Relaxed structures: Mn2FeSi

One point defect at a time was put into Mn2FeSi: Si vacancy; Mn-on-Si antisite. The perfect cell has 32 atoms. Its lattice was held, and the atoms relaxed.

Mn2FeSi (Fm-3m), spin-polarized, not the ground state, relaxed in PBEsol (VASP):
{"group": "Fm-3m", "cell": {"a": 5.533}, "sites": [["Fe", "4a", 0, 0, 0], ["Mn", "8c", 0.25, 0.25, 0.25], ["Si", "4b", 0, 0, 0.5]]}

A neutral Si vacancy in Mn2FeSi (Fm-3m), 32-atom cell, spin-polarized, not the ground state, relaxed in PBEsol (VASP):
{"group": "Fm-3m", "cell": {"a": 11.067}, "sites": [["Fe", "8c", 0.25, 0.25, 0.25], ["Fe", "24e", 0, 0, 0.2516], ["Mn", "32f", 0.1203, 0.1203, 0.3797], ["Mn", "32f", 0.1257, 0.1257, 0.1257], ["Si", "4a", 0, 0, 0], ["Si", "24d", 0, 0.25, 0.25]]}

A neutral Mn-on-Si antisite in Mn2FeSi (Fm-3m), 32-atom cell, spin-polarized, not the ground state, relaxed in PBEsol (VASP) (doubtful):
{"group": "Fm-3m", "cell": {"a": 11.067}, "sites": [["Fe", "8c", 0.25, 0.25, 0.25], ["Fe", "24e", 0, 0, 0.2532], ["Mn", "4b", 0, 0, 0.5], ["Mn", "32f", 0.125, 0.125, 0.125], ["Mn", "32f", 0.1251, 0.1251, 0.3749], ["Si", "4a", 0, 0, 0], ["Si", "24d", 0, 0.25, 0.25]]}
